Relaxed structures: MnTe

Biaxial strain was applied to MnTe in the (0001) plane. Positive strain is tensile. The atoms and the rest of the lattice relaxed, so that the only stress is the imposed one.

MnTe (P63/mmc), spin-polarized, relaxed in PBE (Quantum ESPRESSO) (doubtful):
{"group": "P6_3/mmc", "cell": {"a": 4.119, "c": 6.49}, "sites": [["Mn", "2a", 0, 0, 0], ["Te", "2c", "1/3", "2/3", 0.25]]}

MnTe (P63/mmc), -1% biaxial strain in the (0001) plane, spin-polarized, relaxed in PBE (Quantum ESPRESSO) (doubtful):
{"group": "P6_3/mmc", "cell": {"a": 4.077, "c": 6.548}, "sites": [["Mn", "2a", 0, 0, 0], ["Te", "2c", "1/3", "2/3", 0.25]]}

MnTe (P63/mmc), -2% biaxial strain in the (0001) plane, spin-polarized, relaxed in PBE (Quantum ESPRESSO) (doubtful):
{"group": "P6_3/mmc", "cell": {"a": 4.036, "c": 6.603}, "sites": [["Mn", "2a", 0, 0, 0], ["Te", "2c", "1/3", "2/3", 0.25]]}

MnTe (P63/mmc), -3% biaxial strain in the (0001) plane, spin-polarized, relaxed in PBE (Quantum ESPRESSO) (doubtful):
{"group": "P6_3/mmc", "cell": {"a": 3.995, "c": 6.658}, "sites": [["Mn", "2a", 0, 0, 0], ["Te", "2c", "1/3", "2/3", 0.25]]}

MnTe (P63/mmc), -3% biaxial strain in the (0001) plane, other dimensions held, spin-polarized, relaxed in PBE (Quantum ESPRESSO) (doubtful):
{"group": "P6_3/mmc", "cell": {"a": 3.995, "c": 6.491}, "sites": [["Mn", "2a", 0, 0, 0], ["Te", "2c", "1/3", "2/3", 0.25]]}
